Cs3Na3As2 (R-3m)

The starting structure is a calculated one, made by putting other elements into a structure from the Materials Project or the Crystallography Open Database and relaxing it with the learned potential PET-OMat.

We optimised the atoms and lattice with plane-wave r2SCAN in VASP, keeping the symmetry. We then ran the hybrid HSE06 (VASP) on the result. For comparison we relaxed it with PBEsol (VASP) and the machine-learned potential SevenNet-l3i5.

Computing times, on virtual CPUs of a shared AMD EPYC server
Method | k-points | One run
r2SCAN (VASP) | 7×7×7 | not given
r2SCAN (GPAW) | 7×7×7 | 16 min on 8 CPUs
PBEsol (VASP) | 7×7×7 | not given
SCAN (VASP) | 7×7×7 | not given
r2SCAN-L (VASP) | 7×7×7 | not given
r2SCAN0 (VASP) | 4×4×4 | not given
HSE06 (VASP) | 4×4×4 | not given
SevenNet-l3i5 | n/a | under 1 s on 1 CPU
One run is the wall time to compute the 8-atom cell from scratch, at fixed geometry with those k-points, plus any analysis of its bands, orbitals and charges, which differs between methods.

Property | Method and value
Band gap (eV) | r2SCAN gives 0.59, HSE06 gives 0.76, PBEsol gives 0.25
Formation energy (eV/atom) | r2SCAN gives −0.461, PBEsol gives −0.323, SevenNet-l3i5 gives −0.314
Volume per atom (Å³) | r2SCAN gives 40.79, PBEsol gives 39.07, SevenNet-l3i5 gives 41.41
Bulk modulus (GPa) | SevenNet-l3i5 gives 12
Harmonic-mean electron mass (m_e) | r2SCAN gives 0.178

In r2SCAN the gap is indirect; the valence edge is mainly As p; the conduction edge is mainly As p, As s and Cs s. r2SCAN0 typically makes a semiconductor's gap 0.7 eV too wide. The hybrid r2SCAN0 in the program VASP disagrees on the band gap, giving 1.53 eV.

At 0 K, SevenNet-l3i5 finds a vibration that is very soft or unstable.

{"space_group": "R-3m (No. 166, hexagonal axes)", "abc_angstrom": [6.736, 6.736, 24.919], "angles": [90, 90, 120], "sites": [["Na", "9d", 0, 0.5, 0.5], ["As", "6c", 0, 0, 0.2497], ["Cs", "3a", 0, 0, 0], ["Cs", "6c", 0, 0, 0.3936]]}